Relaxed structures: ScPdNi2

One point defect at a time was put into ScPdNi2: Ni vacancy; Pd vacancy. The perfect cell has 32 atoms. Its lattice was held, and the atoms relaxed.

A neutral Ni vacancy in ScPdNi2 (P4/mmm), 32-atom cell, spin-polarized, relaxed in PBEsol:
{"group": "Immm", "cell": {"a": 7.547, "b": 7.547, "c": 14.923}, "sites": [["Ni", "2b", 0, 0.5, 0.5], ["Ni", "2c", 0, 0, 0.5], ["Ni", "2d", 0, 0.5, 0], ["Ni", "4i", 0, 0, 0.2474], ["Ni", "4j", 0, 0.5, 0.2472], ["Ni", "8k", 0.25, 0.25, 0.25], ["Ni", "8n", 0.2377, 0.2443, 0.5], ["Pd", "8m", 0.2474, 0.5, 0.3774], ["Pd", "8m", 0.2475, 0.5, 0.1258], ["Sc", "8l", 0, 0.2435, 0.1202], ["Sc", "8l", 0, 0.2479, 0.3724]]}

A neutral Ni vacancy in ScPdNi2 (P4/mmm), 32-atom cell, spin-polarized, relaxed in r2SCAN (doubtful):
{"group": "Immm", "cell": {"a": 7.576, "b": 7.576, "c": 15.108}, "sites": [["Ni", "2a", 0, 0, 0], ["Ni", "2b", 0, 0.5, 0.5], ["Ni", "2c", 0, 0, 0.5], ["Ni", "4i", 0, 0, 0.2466], ["Ni", "4j", 0, 0.5, 0.2473], ["Ni", "8k", 0.25, 0.25, 0.25], ["Ni", "8n", 0.2365, 0.2547, 0.5], ["Pd", "8m", 0.2469, 0, 0.3769], ["Pd", "8m", 0.2483, 0, 0.1254], ["Sc", "8l", 0, 0.2518, 0.3717], ["Sc", "8l", 0, 0.2562, 0.1203]]}

A neutral Pd vacancy in ScPdNi2 (P4/mmm), 32-atom cell, spin-polarized, relaxed in PBEsol:
{"group": "I4/mmm", "cell": {"a": 7.547, "c": 14.923}, "sites": [["Ni", "16n", 0, 0.2462, 0.1264], ["Ni", "16n", 0, 0.251, 0.3771], ["Pd", "2b", 0, 0, 0.5], ["Pd", "4c", 0, 0.5, 0], ["Pd", "4d", 0, 0.5, 0.25], ["Pd", "4e", 0, 0, 0.2517], ["Sc", "8f", 0.25, 0.25, 0.25], ["Sc", "8h", 0.2388, 0.2388, 0]]}

A neutral Pd vacancy in ScPdNi2 (P4/mmm), 32-atom cell, spin-polarized, relaxed in r2SCAN (doubtful):
{"group": "I4/mmm", "cell": {"a": 7.576, "c": 15.108}, "sites": [["Ni", "16n", 0, 0.2467, 0.3737], ["Ni", "16n", 0, 0.2508, 0.1232], ["Pd", "2a", 0, 0, 0], ["Pd", "4c", 0, 0.5, 0], ["Pd", "4d", 0, 0.5, 0.25], ["Pd", "4e", 0, 0, 0.2489], ["Sc", "8f", 0.25, 0.25, 0.25], ["Sc", "8h", 0.239, 0.239, 0.5]]}
